Trigonal NiAu2In3 from first principles

The starting structure is that of Au (P6_3/mmc), with 1/2 of the Au replaced by In and 1/6 of the Au replaced by Ni in one ordered arrangement.

How was it computed?
The geometry is from PBEsol (GPAW, 650 eV cutoff) under symmetry constraints.

Computing times, on virtual CPUs of a shared server
Method | k-points | One run
PBEsol (GPAW) | 12×12×3 | 94 s on 4 CPUs
r2SCAN (VASP) | 12×12×3 | not given
One run is the wall time to compute the 6-atom cell from scratch, at fixed geometry with those k-points, plus any analysis of its bands, orbitals and charges, which differs between methods.

A machine-learned potential finds that this structure, once disturbed, distorts and gains at least 100 meV per atom. The density of states is a broadened average over interpolated bands, and can be 20% or more from the value at the Fermi level itself. The properties listed below are for a state with no moment on Ni.

Where are the atoms?
The crystal is trigonal (P3m1). Its primitive cell in extended XYZ format, in Å:
6
Lattice="3.5184 0 0 -1.7592 3.047 0 0 0 11.3174" pbc="T T T"
Ni 0 2.031 6.469
In 0 2.031 3.026
In 0 2.031 10.43
In 1.759 1.016 8.023
Au 1.759 1.016 1.072
Au 1.759 1.016 4.933

What does the calculation predict?
Method | Formation energy (eV/atom) | Volume per atom (Å³) | Density of states at E_F (states/eV per atom)
PBEsol | 0.026 | 20.22 | 0.37

It has no band gap in PBEsol. The machine-learned potential MACE-MPA-0 has no result, as it relaxes the parent to another structure.

What is known of its stability?
In PBEsol it is unstable against its elements.